Co4Al3Ni (Immm)

This crystal was modelled from Co4Pt3Ni (Immm) by replacing Pt by Al.

How was it computed?
r2SCAN: meta-GGA DFT (VASP), gave the structure
PBEsol: plane-wave DFT (VASP), relaxed for itself
SevenNet-l3i5: machine-learned potential, relaxed for itself

Computing times, on virtual CPUs of a shared Intel Xeon server
Method | k-points | One run
r2SCAN (VASP) | 10×10×10 | not given
PBEsol (VASP) | 10×10×10 | not given
SevenNet-l3i5 | n/a | under 1 s on 1 CPU
PBEsol+DMFT (w2dynamics) | 12×12×12 | 8.5 min on 16 CPUs
One run is the wall time to compute the 8-atom cell from scratch, at fixed geometry with those k-points, plus any analysis of its bands, orbitals and charges, which differs between methods. DMFT's k-points and times are for primitive cells, which can have fewer atoms, and one run covers its bands and all the iterations of its loop.

The cell's proportions changed by 38% as it relaxed. r2SCAN tends to overstate a metal's moments. The density of states is a broadened average over interpolated bands, and can be 20% or more from the value at the Fermi level itself. Bulk Co4Al3Ni was computed with parallel spins. At its relaxed geometry under PBEsol, one antiparallel start ends about 90 meV per magnetic atom higher, and no other order was tried. That test may not hold for r2SCAN, which finds much larger moments.

Where are the atoms?
Orthorhombic, Immm (No. 71), with a = 2.880 Å, b = 3.984 Å, c = 16.113 Å
Co 4i (0, 0, 0.2534), 4j (0, 1/2, 0.1246)
Ni 2a (0, 0, 0)
Al 2c (0, 0, 1/2), 4j (1/2, 0, 0.1262)

What does the calculation predict?
Property | r2SCAN | PBEsol | SevenNet-l3i5
Formation energy (eV/atom) | −0.432 | −0.395 | −0.438
Spin moment per atom (μB) | 0.73 | 0.57 | n/a
Volume per atom (Å³) | 11.56 | 11.27 | 11.68
Density of states at E_F (states/eV per atom) | 0.52 | 1.00 | n/a

It has no band gap in r2SCAN, and the states at the Fermi level are mainly Co d. The force field EAM disagrees on the volume per atom, giving 12.59 Å³. Dynamical mean-field theory (PBEsol+DMFT in w2dynamics; U = 7.3 eV and J = 0.88 eV on Co d; U = 8.5 eV and J = 0.93 eV on Ni d) describes the paramagnet at 600 K. Such results depend on U and J. The paramagnet is a metal whose quasiparticles are damped, so its mass enhancement is rough. It has a mass enhancement of 2.8 and unscreened d moments of up to 1.0 μB.

What is known of its stability?
At 0 K, SevenNet-l3i5 finds it unstable, with imaginary vibration at the zone centre (down to 33i cm⁻¹).